Relaxed structures: GaP

In GaP, one Ga atom in 16 was replaced by Si or Sn. All runs used one cell of 32 atoms, in which the atoms and the lattice relaxed.

GaP (F-43m), relaxed in WC (GPAW):
{"group": "F-43m", "cell": {"a": 5.482}, "sites": [["Ga", "4a", 0, 0, 0], ["P", "4c", 0.25, 0.25, 0.25]]}

Si substituting for Ga in GaP (F-43m), 1 in 16, relaxed in PBE (VASP):
{"group": "I-43m", "cell": {"a": 10.991}, "sites": [["Ga", "6b", 0, 0, 0.5], ["Ga", "24g", 0.0023, 0.2494, 0.2494], ["P", "8c", 0.1208, 0.1208, 0.8792], ["P", "24g", 0.1243, 0.374, 0.626], ["Si", "2a", 0, 0, 0]]}

Si substituting for Ga in GaP (F-43m), 1 in 16, relaxed in WC (GPAW):
{"group": "I-43m", "cell": {"a": 10.938}, "sites": [["Ga", "6b", 0, 0, 0.5], ["Ga", "24g", 0.0021, 0.2492, 0.2492], ["P", "8c", 0.1205, 0.1205, 0.8795], ["P", "24g", 0.1241, 0.374, 0.626], ["Si", "2a", 0, 0, 0]]}

Sn substituting for Ga in GaP (F-43m), 1 in 16, relaxed in PBE (VASP):
{"group": "I-43m", "cell": {"a": 11.093}, "sites": [["Ga", "6b", 0, 0, 0.5], ["Ga", "24g", 0.0013, 0.2528, 0.2528], ["P", "8c", 0.1331, 0.1331, 0.8669], ["P", "24g", 0.1241, 0.1241, 0.375], ["Sn", "2a", 0, 0, 0]]}

Sn substituting for Ga in GaP (F-43m), 1 in 16, relaxed in WC (GPAW):
{"group": "I-43m", "cell": {"a": 11.028}, "sites": [["Ga", "6b", 0, 0, 0.5], ["Ga", "24g", 0.0016, 0.2526, 0.2526], ["P", "8c", 0.1322, 0.1322, 0.8678], ["P", "24g", 0.1242, 0.1242, 0.375], ["Sn", "2a", 0, 0, 0]]}
